Relaxed structures: MgHg2Te3

One point defect at a time was put into MgHg2Te3: Mg vacancy (site 1 of 2); Te vacancy (site 1 of 6). The perfect cell has 48 atoms. Its lattice was held, and the atoms relaxed.

A neutral Mg vacancy (site 1 of 2) in MgHg2Te3 (P3m1), 48-atom cell, spin-polarized, relaxed in r2SCAN:
{"group": "P3m1", "cell": {"a": 9.264, "c": 22.546}, "sites": [["Hg", "1a", 0, 0, 0.8307], ["Hg", "1b", "1/3", "2/3", 0.1696], ["Hg", "1c", "2/3", "1/3", 0.0008], ["Hg", "1c", "2/3", "1/3", 0.4937], ["Hg", "3d", 0.0014, 0.5007, 0.8317], ["Hg", "3d", 0.1559, 0.3117, 0.4976], ["Hg", "3d", 0.1658, 0.3316, 0.0033], ["Hg", "3d", 0.3389, 0.1694, 0.1783], ["Mg", "1b", "1/3", "2/3", 0.6604], ["Mg", "3d", 0.3354, 0.1677, 0.6626], ["Mg", "3d", 0.5033, 0.0067, 0.3304], ["Te", "1a", 0, 0, 0.4419], ["Te", "1a", 0, 0, 0.9571], ["Te", "1b", "1/3", "2/3", 0.2955], ["Te", "1b", "1/3", "2/3", 0.7869], ["Te", "1c", "2/3", "1/3", 0.1265], ["Te", "1c", "2/3", "1/3", 0.6237], ["Te", "3d", 0.0015, 0.5007, 0.9578], ["Te", "3d", 0.0049, 0.5025, 0.457], ["Te", "3d", 0.1649, 0.3297, 0.1279], ["Te", "3d", 0.1657, 0.3315, 0.6251], ["Te", "3d", 0.3173, 0.1587, 0.3], ["Te", "3d", 0.3341, 0.167, 0.7885]]}

A neutral Mg vacancy (site 1 of 2) in MgHg2Te3 (P3m1), 48-atom cell, spin-polarized, relaxed in PBEsol:
{"group": "P3m1", "cell": {"a": 9.199, "c": 22.359}, "sites": [["Hg", "1a", 0, 0, 0.8318], ["Hg", "1b", "1/3", "2/3", 0.1706], ["Hg", "1c", "2/3", "1/3", 0.0029], ["Hg", "1c", "2/3", "1/3", 0.4942], ["Hg", "3d", 0.0012, 0.5006, 0.8322], ["Hg", "3d", 0.156, 0.312, 0.4958], ["Hg", "3d", 0.1663, 0.3326, 0.0034], ["Hg", "3d", 0.3364, 0.1682, 0.1784], ["Mg", "1b", "1/3", "2/3", 0.6601], ["Mg", "3d", 0.3345, 0.1673, 0.6627], ["Mg", "3d", 0.5053, 0.0106, 0.3291], ["Te", "1a", 0, 0, 0.439], ["Te", "1a", 0, 0, 0.9581], ["Te", "1b", "1/3", "2/3", 0.296], ["Te", "1b", "1/3", "2/3", 0.7877], ["Te", "1c", "2/3", "1/3", 0.1286], ["Te", "1c", "2/3", "1/3", 0.6233], ["Te", "3d", 0.0005, 0.5003, 0.9585], ["Te", "3d", 0.0041, 0.5021, 0.4564], ["Te", "3d", 0.1652, 0.3303, 0.1282], ["Te", "3d", 0.1656, 0.3312, 0.6233], ["Te", "3d", 0.3078, 0.1539, 0.3007], ["Te", "3d", 0.3337, 0.1668, 0.7894]]}

A neutral Te vacancy (site 1 of 6) in MgHg2Te3 (P3m1), 48-atom cell, relaxed in r2SCAN (doubtful: the result may have an error that comes from the set-up or the analysis):
47
Lattice="9.2644 0 0 -4.6322 8.0232 0 0 0 22.5458" pbc="T T T"
Hg -0.009 7.839 0.104
Hg -2.36 4.269 0.255
Hg 2.358 4.278 0.256
Hg 4.627 7.334 2.713
Te 4.626 0.198 2.908
Te -2.069 3.813 2.97
Te 2.058 3.815 2.968
Hg 4.626 3.301 3.829
Hg -1.839 6.381 3.975
Hg 1.827 6.382 3.975
Te -0.005 2.811 6.439
Te 4.627 2.775 6.664
Te -2.32 6.805 6.717
Te 2.309 6.805 6.718
Mg 2.21 1.542 7.45
Mg 7.043 1.542 7.45
Mg -0.006 5.333 7.545
Mg 4.627 5.419 7.533
Te 2.312 1.437 10.288
Te 6.942 1.437 10.287
Te 4.627 5.453 10.347
Te -0.005 5.44 10.352
Hg -0.005 0.126 11.272
Hg 4.627 0.11 11.257
Hg -2.323 4.092 11.299
Hg 2.312 4.091 11.298
Te -0.005 0.08 14.138
Te 4.628 0.079 14.131
Te -2.319 4.092 14.171
Te 2.31 4.092 14.171
Mg -0.005 2.741 15.004
Mg 4.627 2.743 14.986
Mg -2.32 6.776 14.991
Mg 2.31 6.776 14.991
Te -0.004 2.705 17.831
Te 4.628 2.692 17.812
Te -2.323 6.795 17.82
Te 2.313 6.796 17.82
Hg 4.627 5.378 18.629
Hg -0.004 5.409 18.672
Hg 2.312 1.433 18.906
Hg 6.945 1.434 18.907
Te -0.003 5.293 21.553
Te 4.631 5.411 21.561
Te 2.415 1.468 21.727
Te 6.84 1.463 21.728
Hg -0.004 0.159 22.019

A neutral Te vacancy (site 1 of 6) in MgHg2Te3 (P3m1), 48-atom cell, relaxed in PBEsol (doubtful: the result may have an error that comes from the set-up or the analysis):
47
Lattice="9.1992 0 0 -4.5996 7.9668 0 0 0 22.359" pbc="T T T"
Hg -0.005 7.867 0.092
Hg -2.323 4.196 0.251
Hg 2.311 4.193 0.252
Hg 4.595 6.969 2.58
Te 4.595 0.223 2.887
Te -2.047 3.811 2.967
Te 2.038 3.81 2.968
Hg 4.595 3.187 3.788
Hg -1.875 6.389 3.921
Hg 1.867 6.389 3.92
Te -0.004 2.828 6.276
Te 4.595 2.756 6.609
Te -2.308 6.793 6.651
Te 2.3 6.793 6.651
Mg 2.169 1.569 7.382
Mg 7.022 1.569 7.382
Mg -0.004 5.317 7.445
Mg 4.596 5.395 7.453
Te 2.29 1.437 10.207
Te 6.901 1.437 10.207
Te -0.004 5.408 10.252
Te 4.595 5.423 10.264
Hg 4.595 0.114 11.14
Hg -0.004 0.126 11.182
Hg -2.306 4.075 11.197
Hg 2.297 4.075 11.197
Te -0.005 0.085 14.019
Te 4.595 0.086 13.992
Te -2.304 4.068 14.041
Te 2.295 4.068 14.041
Mg -0.005 2.731 14.889
Mg 4.595 2.726 14.881
Mg -2.299 6.733 14.877
Mg 2.29 6.733 14.876
Te -0.005 2.702 17.708
Te 4.594 2.674 17.704
Te -2.303 6.74 17.698
Te 2.293 6.74 17.698
Hg 4.594 5.351 18.511
Hg -0.005 5.376 18.581
Hg 2.283 1.414 18.743
Hg 6.906 1.414 18.743
Te -0.005 5.299 21.417
Te 4.593 5.322 21.403
Te 2.364 1.451 21.552
Te 6.825 1.452 21.552
Hg -0.006 0.085 21.932
